Crystal record: Mo4GeSi7 (C2)

This crystal was modelled from Ti4GeSi7 (C2; itself made from TiSi2 by substitution) by replacing Ti by Mo.

How was it computed?
We optimised the atoms and lattice with plane-wave PBEsol in VASP, keeping the symmetry. We then ran LAK (VASP) on the result. For comparison we relaxed it with the machine-learned potential SevenNet-0.

Computing times, on virtual CPUs of a shared server
Method | k-points | One run
PBEsol (VASP) | 8×8×4 | 2.5 min on 4 CPUs
LAK (VASP) | 8×8×4 | 4.9 min on 8 CPUs
SevenNet-0 | n/a | under 1 s on 1 CPU
One run is the wall time to compute the 12-atom cell from scratch, at fixed geometry with those k-points, plus any analysis of its bands, orbitals and charges, which differs between methods.

The density of states is a broadened average over interpolated bands, and can be 20% or more from the value at the Fermi level itself.

Where are the atoms?
data_Mo4GeSi7
_symmetry_space_group_name_H-M 'C2'
_symmetry_Int_Tables_number 5
_cell_length_a 4.598
_cell_length_b 8.014
_cell_length_c 8.762
_cell_angle_alpha 90
_cell_angle_beta 90.07
_cell_angle_gamma 90
loop_
_atom_site_label
_atom_site_fract_x
_atom_site_fract_y
_atom_site_fract_z
Si1 0.2467 0.4151 0.2466
Si2 0.2503 0.0863 0.2494
Si3 0 0.1646 0.5
Si4 0 0.6632 0
Si5 0 0.3355 0
Mo1 0.2471 0.2488 0.7522
Mo2 0 0.9994 0
Mo3 0 0.5002 0.5
Ge1 0 0.8366 0.5

What does the calculation predict?
Property | PBEsol | SevenNet-0 | LAK
Formation energy (eV/atom) | −0.466 | −0.477 | n/a
Volume per atom (Å³) | 13.45 | 13.92 | n/a
Bulk modulus (GPa) | n/a | 177 | n/a
Density of states within 0.4 eV of E_F (states/eV per atom) | 0.23 | n/a | 0.18

It has no band gap in PBEsol, and the states at the Fermi level are mainly Mo d. Local-orbital optB88-vdW in the program SIESTA disagrees on the formation energy, giving −0.198 eV/atom.

What is known of its stability?
At 0 K, SevenNet-0 finds no imaginary vibration in a supercell of 48 atoms.